Tetragonal Co2Ag from first principles

Co2Ag was derived from Co2Cu (P4/mmm; itself made from Al2Cu by substitution) by replacing Cu by Ag.

PBEsol: plane-wave DFT (VASP), gave the structure
MACE-MPA-0: machine-learned potential, relaxed for itself

Computing times, on virtual CPUs of a shared server
Method | k-points | One run
PBEsol (VASP) | 10×10×15 | 2.1 min on 1 CPU
MACE-MPA-0 | n/a | under 1 s on 1 CPU
One run is the wall time to compute the 3-atom cell from scratch, at fixed geometry with those k-points, plus any analysis of its bands, orbitals and charges, which differs between methods.

A machine-learned potential finds that this structure, once disturbed, distorts and gains at least 741 meV per atom. The density of states is a broadened average over interpolated bands, and can be 20% or more from the value at the Fermi level itself. The Fermi velocity is from interpolated bands, which at times puts it 10 to 20% too low. Bulk Co2Ag was computed with parallel spins. At its relaxed geometry under PBEsol, the lower of two antiparallel starts ends about 55 meV per magnetic atom higher, and no other order was tried.

Formation energy (eV/atom): PBEsol gives 1.210, MACE-MPA-0 gives 1.136
Spin moment per atom (μB): PBEsol gives 1.22
Volume per atom (Å³): PBEsol gives 16.02, MACE-MPA-0 gives 17.42
Density of states at E_F (states/eV per atom): PBEsol gives 1.76
Mean Fermi velocity (10⁵ m/s): PBEsol gives 2.3

It has no band gap in PBEsol, and the states at the Fermi level are mainly Co d. TPSS in the program VASP has no result, as its cell changes shape by over a third as it relaxes. The force field EAM has no result, as its cell changes shape by over a third as it relaxes.

At 0 K, MACE-MPA-0 finds it unstable against strain. In PBEsol it is unstable against its elements.

{"space_group": "P4/mmm (No. 123)", "abc_angstrom": [4.271, 4.271, 2.635], "angles": [90, 90, 90], "sites": [["Co", "2e", 0, 0.5, 0.5], ["Ag", "1a", 0, 0, 0]]}